Relaxed structures: PbCd2Se2Te

In PbCd2Se2Te, every Cd atom was replaced by Mg, Zn or Hg. Each began in the structure of PbCd2Se2Te, and the atoms and the lattice relaxed within its symmetry.

PbCd2Se2Te (Immm), unstable to distortion according to a learned potential, relaxed in PBEsol (GPAW):
{"group": "Immm", "cell": {"a": 4.127, "b": 6.106, "c": 12.341}, "sites": [["Cd", "4i", 0, 0, 0.3246], ["Pb", "2a", 0, 0, 0], ["Se", "4j", 0, 0.5, 0.3222], ["Te", "2d", 0, 0.5, 0]]}

PbMg2Se2Te (Immm), unstable to distortion according to a learned potential, relaxed in PBEsol (GPAW):
{"group": "Immm", "cell": {"a": 4.054, "b": 6.046, "c": 12.338}, "sites": [["Mg", "4i", 0, 0, 0.3224], ["Pb", "2a", 0, 0, 0], ["Se", "4j", 0, 0.5, 0.3182], ["Te", "2d", 0, 0.5, 0]]}

PbZn2Se2Te (Immm), unstable to distortion according to a learned potential, relaxed in PBEsol (GPAW):
{"group": "Immm", "cell": {"a": 3.903, "b": 6.055, "c": 11.91}, "sites": [["Pb", "2a", 0, 0, 0], ["Se", "4j", 0, 0.5, 0.3118], ["Te", "2d", 0, 0.5, 0], ["Zn", "4i", 0, 0, 0.3238]]}

PbHg2Se2Te (Immm), unstable to distortion according to a learned potential, relaxed in r2SCAN (VASP):
{"group": "Immm", "cell": {"a": 4.149, "b": 6.427, "c": 12.411}, "sites": [["Hg", "4i", 0, 0, 0.3254], ["Pb", "2a", 0, 0, 0], ["Se", "4j", 0, 0.5, 0.3243], ["Te", "2d", 0, 0.5, 0]]}

PbHg2Se2Te (Immm), unstable to distortion according to a learned potential, relaxed in PBEsol (GPAW):
{"group": "Immm", "cell": {"a": 4.128, "b": 6.206, "c": 12.312}, "sites": [["Hg", "4i", 0, 0, 0.3266], ["Pb", "2a", 0, 0, 0], ["Se", "4j", 0, 0.5, 0.3252], ["Te", "2d", 0, 0.5, 0]]}

PbHg2Se2Te (Immm), held on the lattice of PbCd2Se2Te, relaxed in r2SCAN (VASP):
{"group": "Immm", "cell": {"a": 4.174, "b": 6.218, "c": 12.537}, "sites": [["Hg", "4i", 0, 0, 0.3261], ["Pb", "2a", 0, 0, 0], ["Se", "4j", 0, 0.5, 0.3256], ["Te", "2d", 0, 0.5, 0]]}

PbHg2Se2Te (Immm), held on the lattice of PbCd2Se2Te, relaxed in PBEsol (GPAW):
{"group": "Immm", "cell": {"a": 4.13, "b": 6.088, "c": 12.354}, "sites": [["Hg", "4i", 0, 0, 0.327], ["Pb", "2a", 0, 0, 0], ["Se", "4j", 0, 0.5, 0.326], ["Te", "2d", 0, 0.5, 0]]}
